Relaxed structures: Li2TlMnBr6

One point defect at a time was put into Li2TlMnBr6: Br vacancy (site 2 of 3); Br vacancy (site 3 of 3); Li interstitial. The perfect cell has 30 atoms. Its lattice was held, and the atoms relaxed.

Li2TlMnBr6 (P-1), spin-polarized, relaxed in r2SCAN+rVV10:
{"group": "P-1", "cell": {"a": 6.517, "b": 6.594, "c": 8.243, "alpha": 90.21, "beta": 111.6, "gamma": 117.22}, "sites": [["Br", "2i", 0.1352, 0.2555, 0.6905], ["Br", "2i", 0.192, 0.4464, 0.3054], ["Br", "2i", 0.4502, 0.8887, 0.7072], ["Li", "2i", 0.3566, 0.1652, 0.5084], ["Mn", "1g", 0, 0.5, 0.5], ["Tl", "1a", 0, 0, 0]]}

A neutral Br vacancy (site 2 of 3) in Li2TlMnBr6 (P-1), 30-atom cell, spin-polarized, relaxed in r2SCAN:
29
Lattice="-0.4096 4.4281 7.6538 0.2594 -7.4023 7.7548 9.5408 5.9871 -0.1038" pbc="T T T"
Br 4.19 3.943 2.404
Br 4.285 0.4 2.504
Mn 2.894 2.199 3.638
Li 6.471 4.473 3.593
Li 9.342 6.228 3.763
Li 3.386 -1.714 3.906
Mn 9.667 2.276 3.884
Br 8.14 8.241 5.092
Br 2.058 4.008 5.219
Br 5.053 6.353 5.172
Br 2.172 0.485 5.321
Br 8.395 4.28 5.337
Br 2.174 -3.66 5.448
Br 5.563 -1.722 5.412
Br 8.656 0.513 5.357
Tl 9.103 10.26 7.517
Tl 6.279 4.767 7.682
Tl 3.223 -1.504 7.786
Br 7.449 -1.114 9.829
Br 1.15 -5.251 9.852
Br 7.244 2.629 9.936
Br 4.164 0.758 10.044
Br 0.886 -1.22 10.078
Br 7.155 6.658 10.124
Br 0.684 2.526 10.176
Li 0.032 -3.339 11.291
Mn 6.277 0.793 11.445
Li 6.21 4.428 11.482
Li 3.009 -1.158 11.633

A neutral Br vacancy (site 2 of 3) in Li2TlMnBr6 (P-1), 30-atom cell, spin-polarized, relaxed in PBEsol:
29
Lattice="-0.3627 4.2588 7.4527 0.2174 -7.2989 7.6543 9.4569 5.9167 -0.1388" pbc="T T T"
Br 4.118 3.87 2.326
Br 4.212 0.4 2.426
Mn 2.852 2.15 3.545
Li 6.408 4.384 3.536
Li 9.286 6.099 3.615
Mn 0.126 -3.67 3.925
Li 3.316 -1.686 3.852
Br 8.081 8.062 4.943
Br 5.055 6.209 5.035
Br 2.061 3.912 5.105
Br 2.16 0.469 5.21
Br 8.62 0.451 5.235
Br 8.356 4.179 5.231
Br 5.496 -1.666 5.323
Br 2.16 -3.6 5.373
Tl 9.086 10.004 7.297
Tl 6.221 4.609 7.502
Tl 3.189 -1.507 7.609
Br 7.352 -1.149 9.627
Br 1.088 -5.197 9.705
Br 7.178 2.499 9.679
Br 0.882 -1.273 9.826
Br 4.148 0.67 9.812
Br 0.706 2.384 9.908
Br 7.099 6.457 9.865
Li -0.034 -3.263 11.189
Mn 6.222 0.718 11.203
Li 6.181 4.304 11.198
Li 3.013 -1.236 11.35

A neutral Br vacancy (site 2 of 3) in Li2TlMnBr6 (P-1), 30-atom cell, spin-polarized, relaxed in r2SCAN+rVV10:
29
Lattice="-0.4329 4.3573 7.4484 0.1846 -7.3632 7.5877 9.4659 5.9685 -0.1786" pbc="T T T"
Br 4.137 3.929 2.314
Br 4.187 0.374 2.378
Li 6.438 4.385 3.374
Mn 2.841 2.187 3.558
Li 9.266 6.17 3.582
Mn 9.554 2.267 3.701
Li 3.312 -1.687 3.837
Br 8.077 8.157 4.922
Br 2.109 0.476 5.244
Br 8.538 0.511 5.19
Br 2.066 4.007 5.171
Br 8.293 4.232 5.151
Br 5.515 -1.661 5.299
Br 2.142 -3.656 5.363
Tl -0.418 4.216 7.418
Tl 6.007 4.547 7.383
Tl 3.173 -1.526 7.574
Br 7.286 -1.115 9.484
Br 1.032 -5.184 9.613
Br 7.144 2.573 9.62
Br 4.067 0.779 9.737
Br 7.027 6.546 9.675
Br 0.816 -1.253 9.79
Br 0.639 2.47 9.872
Li -0.04 -3.289 11.108
Mn 6.164 0.784 11.115
Li 6.077 4.411 11.116
Li 2.919 -1.185 11.336
Br 5.201 -1 12.6

A neutral Br vacancy (site 3 of 3) in Li2TlMnBr6 (P-1), 30-atom cell, spin-polarized, relaxed in r2SCAN:
29
Lattice="-0.4096 4.4281 7.6538 0.2594 -7.4023 7.7548 9.5408 5.9871 -0.1038" pbc="T T T"
Br 4.068 3.827 2.292
Li 6.43 4.102 3.486
Li 9.34 6.175 3.742
Mn 2.941 2.434 3.977
Br 5.099 2.229 5.15
Br 8.063 8.243 5.149
Br 5.483 -1.58 5.208
Br 2.113 0.488 5.24
Br 8.43 4.223 5.232
Br 8.73 0.446 5.369
Br 1.925 4.276 5.43
Br 2.219 -3.596 5.549
Tl 6.247 4.488 7.425
Tl 8.996 10.277 7.586
Tl 3.317 -1.445 7.735
Br 7.426 -1.189 9.915
Br 7.129 6.507 9.871
Br 4.239 0.796 10.017
Br 7.315 2.577 9.981
Br 0.974 -1.203 10.076
Br 0.801 2.596 10.065
Br 1.332 -5.235 10.152
Mn 6.296 0.811 11.443
Mn -0.251 0.708 11.532
Li -0.017 -3.088 11.571
Li 2.866 2.471 11.618
Li 6.314 4.68 11.6
Li 2.935 -1.025 11.776
Br 5.293 -0.949 12.907

A neutral Br vacancy (site 3 of 3) in Li2TlMnBr6 (P-1), 30-atom cell, spin-polarized, relaxed in PBEsol:
29
Lattice="-0.3627 4.2588 7.4527 0.2174 -7.2989 7.6543 9.4569 5.9167 -0.1388" pbc="T T T"
Tl 9.344 5.819 -0.099
Br 4.024 3.809 2.222
Li 6.321 4.108 3.5
Li 9.272 6.088 3.617
Mn 2.932 2.378 3.874
Br 5.074 2.178 5.036
Br 8.049 8.084 5.007
Br 2.135 0.413 5.098
Br 8.398 4.162 5.138
Br 5.424 -1.571 5.175
Br 8.642 0.495 5.272
Br 1.929 4.167 5.307
Br 2.16 -3.569 5.417
Tl 6.227 4.363 7.268
Tl 3.231 -1.452 7.575
Br 7.108 6.354 9.646
Br 7.339 -1.193 9.716
Br 7.222 2.493 9.749
Br 0.924 -1.294 9.834
Br 4.184 0.695 9.794
Br 0.759 2.387 9.802
Br 1.308 -5.216 9.946
Mn 6.236 0.73 11.216
Li -0.022 -3.178 11.34
Mn -0.234 0.579 11.282
Li 6.269 4.504 11.31
Li 2.976 -1.153 11.42
Li 2.853 2.376 11.351
Br 5.265 -1.04 12.673

A neutral Br vacancy (site 3 of 3) in Li2TlMnBr6 (P-1), 30-atom cell, spin-polarized, relaxed in r2SCAN+rVV10:
29
Lattice="-0.4329 4.3573 7.4484 0.1846 -7.3632 7.5877 9.4659 5.9685 -0.1786" pbc="T T T"
Br 4.031 3.745 2.141
Li 6.33 4.1 3.379
Li 9.222 6.136 3.599
Li 3.21 -1.88 3.902
Mn 2.902 2.378 3.855
Br 5.076 2.145 5
Br 8.019 8.159 4.968
Br 5.457 -1.566 5.104
Br 8.316 4.214 5.113
Br 2.056 0.448 5.154
Br 8.627 0.484 5.203
Br 1.934 4.228 5.316
Br 2.162 -3.575 5.444
Tl 6.005 4.412 7.215
Tl 8.894 10.198 7.301
Tl 3.302 -1.425 7.569
Br 7.037 6.471 9.517
Br 7.227 -1.197 9.562
Br 7.23 2.556 9.621
Br 4.104 0.873 9.684
Br 0.897 -1.238 9.779
Br 0.715 2.522 9.789
Br 1.208 -5.248 9.863
Mn 6.175 0.799 11.088
Li 6.212 4.606 11.21
Li -0.054 -3.144 11.263
Mn -0.318 0.67 11.259
Li 2.833 -1.053 11.456
Br 5.157 -0.979 12.542

A neutral Li interstitial in Li2TlMnBr6 (P-1), 30-atom cell, spin-polarized, relaxed in r2SCAN:
31
Lattice="-0.4096 4.4281 7.6538 0.2594 -7.4023 7.7548 9.5408 5.9871 -0.1038" pbc="T T T"
Mn 3.106 2.191 3.626
Li 6.277 4.197 3.614
Li 9.422 6.197 3.584
Li 6.421 0.515 3.663
Mn 0.14 -3.665 3.866
Li 3.241 -1.69 3.866
Br 8.536 4.136 5.044
Br 5.198 2.279 5.132
Br 2.07 0.378 5.171
Br 8.595 0.642 5.196
Br 1.962 4.151 5.185
Br 8.224 8.053 5.208
Br 5.182 6.204 5.271
Br 2.25 -3.559 5.546
Br 5.791 -1.916 5.985
Tl 3.059 -1.232 7.701
Tl 6.167 4.154 7.654
Li 6.452 -3.112 8.293
Br 7.036 6.703 9.567
Br 4.353 -3.325 9.806
Br 7.489 -1.251 9.78
Br 1.222 -5.209 9.915
Br 3.847 4.579 9.9
Br 0.724 2.438 9.982
Br 0.779 -1.071 10.17
Br 4.26 0.746 10.323
Br 7.242 2.573 10.273
Li 0.112 -3.372 11.427
Mn 6.301 0.786 11.757
Li 3.015 -1.037 11.901
Tl 0.006 -2.865 15.266

A neutral Li interstitial in Li2TlMnBr6 (P-1), 30-atom cell, spin-polarized, relaxed in PBEsol:
31
Lattice="-0.3627 4.2588 7.4527 0.2174 -7.2989 7.6543 9.4569 5.9167 -0.1388" pbc="T T T"
Li 6.243 4.11 3.525
Li 9.354 6.07 3.499
Li 6.364 0.408 3.607
Mn 3.082 2.137 3.561
Mn 0.137 -3.622 3.83
Li 3.242 -1.68 3.846
Br 5.132 2.213 5.012
Br 8.445 4.068 4.976
Br 2.063 0.377 5.101
Br 8.534 0.591 5.1
Br 1.995 4.035 5.083
Br 5.158 6.091 5.135
Br 8.158 7.939 5.069
Br 2.21 -3.526 5.454
Br 5.644 -1.807 5.781
Tl 6.115 4.071 7.449
Tl 3.015 -1.255 7.553
Li 6.356 -3.109 8.085
Br 7.01 6.505 9.329
Br 7.389 -1.247 9.599
Br 3.817 4.432 9.639
Br 4.266 -3.292 9.667
Br 1.208 -5.163 9.804
Br 0.74 2.314 9.761
Br 0.793 -1.161 9.919
Br 4.221 0.656 10.024
Br 7.184 2.46 9.959
Li 0.036 -3.295 11.313
Mn 6.245 0.701 11.448
Li 3.027 -1.145 11.543
Tl 0.024 -2.959 15.01

A neutral Li interstitial in Li2TlMnBr6 (P-1), 30-atom cell, spin-polarized, relaxed in r2SCAN+rVV10:
31
Lattice="-0.4329 4.3573 7.4484 0.1846 -7.3632 7.5877 9.4659 5.9685 -0.1786" pbc="T T T"
Mn 3.07 2.178 3.504
Li 6.236 4.16 3.492
Li 9.314 6.163 3.468
Li 6.314 0.334 3.647
Mn 9.554 2.312 3.619
Li 3.254 -1.705 3.803
Br 5.136 2.234 4.995
Br 8.445 4.146 4.958
Br 2.027 0.402 5.057
Br 8.506 0.604 5.081
Br 1.99 4.116 5.075
Br 5.089 6.204 5.13
Br 8.129 8.04 5.081
Br 2.207 -3.591 5.43
Br 5.596 -1.779 5.649
Tl -0.185 4.441 7.349
Tl 6.094 4.148 7.387
Tl 2.9 -1.243 7.516
Li 6.341 -3.117 7.947
Br 6.929 6.636 9.297
Br 4.248 -3.318 9.524
Br 7.338 -1.232 9.489
Br 3.731 4.522 9.563
Br 1.115 -5.138 9.691
Br 0.671 2.383 9.718
Br 0.683 -1.149 9.855
Br 4.129 0.707 9.905
Br 7.142 2.525 9.871
Li -0.001 -3.31 11.229
Mn 6.179 0.737 11.341
Li 2.92 -1.083 11.498
